Crystal record: FeCo3 (P2/m)

The starting structure is that of Co (Fm-3m), with 1/4 of the Co replaced by Fe in one ordered arrangement.

The geometry is from PBEsol (VASP, 450 eV cutoff) under symmetry constraints. Values from the machine-learned potential SevenNet-0 follow a separate relaxation.

Computing times, on virtual CPUs of a shared server
Method | k-points | One run
PBEsol (VASP) | 10×16×5 | 3.7 min on 8 CPUs
SevenNet-0 | n/a | under 1 s on 1 CPU
One run is the wall time to compute the 8-atom cell from scratch, at fixed geometry with those k-points, plus any analysis of its bands, orbitals and charges, which differs between methods.

The density of states is a broadened average over interpolated bands, and can be 20% or more from the value at the Fermi level itself. Bulk FeCo3 was computed with parallel spins. At its relaxed geometry under PBEsol, one antiparallel start ends about 95 meV per magnetic atom higher, and no other order was tried.

{"space_group": "P2/m (No. 10)", "abc_angstrom": [4.251, 2.473, 8.204], "angles": [90, 100.69, 90], "sites": [["Fe", "2m", 0.1325, 0, 0.3742], ["Co", "2m", 0.3805, 0, 0.1245], ["Co", "2n", 0.8747, 0.5, 0.1221], ["Co", "2n", 0.6277, 0.5, 0.371]]}

At 0 K, SevenNet-0 finds no imaginary vibration in a supercell of 64 atoms. In PBEsol it is unstable against its elements.

Property | PBEsol | SevenNet-0
Formation energy (eV/atom) | 0.034 | 0.012
Spin moment per atom (μB) | 1.81 | n/a
Volume per atom (Å³) | 10.59 | 10.58
Bulk modulus (GPa) | n/a | 98
Density of states at E_F (states/eV per atom) | 1.03 | n/a

It has no band gap in PBEsol, and the states at the Fermi level are mainly Co d and Fe d. The force field MEAM has no result, as its relaxation didn't settle in 90 steps.

A sample of this composition has been made, with a cell that fits Im-3m (Buschow et al., 1983).